Crystal record: Hf4SeSTe6 (P3m1)

Hf4SeSTe6 was built from Hf2SeTe3 (P-3m1) by replacing 50% of the Se by S in an ordered pattern.

We optimised the atoms and lattice with plane-wave r2SCAN+D3(BJ) in VASP, keeping the symmetry. For comparison we relaxed it with rev-vdW-DF2 (Quantum ESPRESSO) and the machine-learned potential MACE-MPA-0+D3(BJ).

Computing times, on virtual CPUs of a shared Intel Xeon server
Method | k-points | One run
r2SCAN+D3(BJ) (VASP) | 4×4×4 | not given
r2SCAN+D3(BJ) (GPAW) | 4×4×4 | 16 min on 6 CPUs
rev-vdW-DF2 (Quantum ESPRESSO) | 4×4×4 | not given
r2SCAN (VASP) | 4×4×4 | not given
HSE06+D3(BJ) (VASP) | 2×2×2 | not given
MACE-MPA-0+D3(BJ) | n/a | under 1 s on 1 CPU
One run is the wall time to compute the 12-atom cell from scratch, at fixed geometry with those k-points, plus any analysis of its bands, orbitals and charges, which differs between methods.

The formation energy's elemental references include the S8 molecule.

data_Hf4SeSTe6
_symmetry_space_group_name_H-M 'P3m1'
_symmetry_Int_Tables_number 156
_cell_length_a 7.772
_cell_length_b 7.772
_cell_length_c 6.723
_cell_angle_alpha 90
_cell_angle_beta 90
_cell_angle_gamma 120
loop_
_atom_site_label
_atom_site_fract_x
_atom_site_fract_y
_atom_site_fract_z
S1 0.6667 0.3333 0.8084
Se1 0.3333 0.6667 0.2127
Te1 0.3323 0.1662 0.2648
Te2 0.1667 0.3334 0.7322
Hf1 0 0 0.9981
Hf2 0.5019 0.0038 0.9967

Formation energy (eV/atom): r2SCAN+D3(BJ) gives −1.152, rev-vdW-DF2 gives −1.000, MACE-MPA-0+D3(BJ) gives −0.980
Volume per atom (Å³): r2SCAN+D3(BJ) gives 29.31, rev-vdW-DF2 gives 29.03, MACE-MPA-0+D3(BJ) gives 27.81
Bulk modulus (GPa): r2SCAN+D3(BJ) gives 27, rev-vdW-DF2 gives 26, MACE-MPA-0+D3(BJ) gives 28
Shear modulus (GPa): r2SCAN+D3(BJ) gives 20, rev-vdW-DF2 gives 20, MACE-MPA-0+D3(BJ) gives 22

It has no band gap in r2SCAN+D3(BJ). The hybrid ωB97X in the program VASP has no result, as it ends with partly filled bands, in which exact exchange at long range can trap a run.

At 0 K, MACE-MPA-0+D3(BJ) finds no imaginary vibration in a supercell of 24 atoms.